Crystal record: IrNi3Cu2Al4 (P3m1)

This crystal was built from PtNi3Cu2Al4 (P3m1; itself made from Al3Ni2 by substitution) by replacing Pt by Ir.

PBEsol: plane-wave DFT (Quantum ESPRESSO), gave the structure
PET-OMat-S: machine-learned potential, relaxed for itself

Computing times, on virtual CPUs of a shared server
Method | k-points | One run
PBEsol (Quantum ESPRESSO) | 10×10×4 | 3 min on 8 CPUs
r2SCAN (VASP) | 10×10×4 | not given
PET-OMat-S | n/a | under 1 s on 1 CPU
One run is the wall time to compute the 10-atom cell from scratch, at fixed geometry with those k-points, plus any analysis of its bands, orbitals and charges, which differs between methods.

The density of states is a broadened average over interpolated bands, and can be 20% or more from the value at the Fermi level itself. The properties listed below are for a state with no moment on Ni. The k-mesh alone can make changes of about 3% in the density of states, so its trend here is hardly resolved.

Property | Method and value
Formation energy (eV/atom) | PBEsol gives −0.369, PET-OMat-S gives −0.393
Volume per atom (Å³) | PBEsol gives 13.51, PET-OMat-S gives 13.92
Bulk modulus (GPa) | PET-OMat-S gives 141
Density of states at E_F (states/eV per atom) | PBEsol gives 0.51

It has no band gap in PBEsol.

At 0 K, PET-OMat-S finds no imaginary vibration in a supercell of 40 atoms.

The crystal is trigonal (P3m1). Its primitive cell in fractional coordinates:
a, b, c = 3.992, 3.992, 9.785 Å; α, β, γ = 90°, 90°, 120°
Al 0.3333 0.6667 0.033
Al 0.6667 0.3333 0.3194
Al 0.6667 0.3333 0.8171
Al 0 0 0.6644
Ni 0.6667 0.3333 0.0746
Ni 0 0 0.4246
Ni 0.6667 0.3333 0.5669
Cu 0 0 0.1831
Cu 0.3333 0.6667 0.4955
Ir 0 0 0.9213